Relaxed structures: Au4Ag

The amount of Zn in Au4Ag was varied, by putting it in place of one Ag atom in cells of 30 and 20 atoms. In each cell the atoms and the lattice relaxed.

Au4Ag (I4/m), relaxed in HSE06:
{"group": "I4/m", "cell": {"a": 6.528, "c": 4.124}, "sites": [["Ag", "2a", 0, 0, 0], ["Au", "8h", 0.0999, 0.7, 0.5]]}

Zn substituting for Ag in Au4Ag (I4/m), 16.7% Zn, relaxed in r2SCAN:
{"group": "C2/m", "cell": {"a": 9.225, "b": 12.472, "c": 9.065, "beta": 91.01}, "sites": [["Ag", "2d", 0, 0.5, 0.5], ["Ag", "4g", 0, 0.3348, 0], ["Ag", "4h", 0, 0.166, 0.5], ["Au", "4i", 0.0968, 0.5, 0.2], ["Au", "4i", 0.0992, 0, 0.7049], ["Au", "4i", 0.2, 0, 0.4039], ["Au", "4i", 0.2054, 0.5, 0.9013], ["Au", "8j", 0.0979, 0.1642, 0.1968], ["Au", "8j", 0.1011, 0.333, 0.7002], ["Au", "8j", 0.1986, 0.1659, 0.9012], ["Au", "8j", 0.1989, 0.3324, 0.3983], ["Zn", "2a", 0, 0, 0]]}

Zn substituting for Ag in Au4Ag (I4/m), 16.7% Zn, relaxed in PBEsol:
{"group": "C2/m", "cell": {"a": 9.109, "b": 12.26, "c": 9.048, "beta": 90.3}, "sites": [["Ag", "2d", 0, 0.5, 0.5], ["Ag", "4g", 0, 0.3347, 0], ["Ag", "4h", 0, 0.1662, 0.5], ["Au", "4i", 0.0978, 0.5, 0.2001], ["Au", "4i", 0.0991, 0, 0.7036], ["Au", "4i", 0.2002, 0, 0.4025], ["Au", "4i", 0.2046, 0.5, 0.901], ["Au", "8j", 0.0983, 0.1651, 0.1976], ["Au", "8j", 0.1007, 0.3331, 0.7003], ["Au", "8j", 0.1984, 0.1657, 0.9013], ["Au", "8j", 0.1995, 0.3328, 0.3989], ["Zn", "2a", 0, 0, 0]]}

Zn substituting for Ag in Au4Ag (I4/m), 16.7% Zn, relaxed in HSE06:
{"group": "C2/m", "cell": {"a": 9.243, "b": 12.495, "c": 9.081, "beta": 90.96}, "sites": [["Ag", "2d", 0, 0.5, 0.5], ["Ag", "4g", 0, 0.3346, 0], ["Ag", "4h", 0, 0.1661, 0.5], ["Au", "4i", 0.0978, 0.5, 0.2], ["Au", "4i", 0.0995, 0, 0.7044], ["Au", "4i", 0.2, 0, 0.4028], ["Au", "4i", 0.2046, 0.5, 0.9008], ["Au", "8j", 0.0985, 0.1645, 0.1971], ["Au", "8j", 0.1013, 0.333, 0.7002], ["Au", "8j", 0.1986, 0.1659, 0.9009], ["Au", "8j", 0.1992, 0.3326, 0.3982], ["Zn", "2a", 0, 0, 0]]}

Zn substituting for Ag in Au4Ag (I4/m), 25% Zn, relaxed in r2SCAN:
{"group": "I4/m", "cell": {"a": 9.145, "c": 8.294}, "sites": [["Ag", "2b", 0, 0, 0.5], ["Ag", "4d", 0, 0.5, 0.25], ["Au", "8h", 0.0959, 0.2997, 0.5], ["Au", "8h", 0.0992, 0.2959, 0], ["Au", "16i", 0.0999, 0.8021, 0.2469], ["Zn", "2a", 0, 0, 0]]}

Zn substituting for Ag in Au4Ag (I4/m), 25% Zn, relaxed in PBEsol:
{"group": "I4/m", "cell": {"a": 9.062, "c": 8.188}, "sites": [["Ag", "2b", 0, 0, 0.5], ["Ag", "4d", 0, 0.5, 0.25], ["Au", "8h", 0.0968, 0.2997, 0.5], ["Au", "8h", 0.0991, 0.2965, 0], ["Au", "16i", 0.0999, 0.8017, 0.2475], ["Zn", "2a", 0, 0, 0]]}

Zn substituting for Ag in Au4Ag (I4/m), 25% Zn, relaxed in HSE06:
{"group": "I4/m", "cell": {"a": 9.16, "c": 8.312}, "sites": [["Ag", "2b", 0, 0, 0.5], ["Ag", "4d", 0, 0.5, 0.25], ["Au", "8h", 0.0969, 0.2997, 0.5], ["Au", "8h", 0.0996, 0.2965, 0], ["Au", "16i", 0.1001, 0.8019, 0.2472], ["Zn", "2a", 0, 0, 0]]}
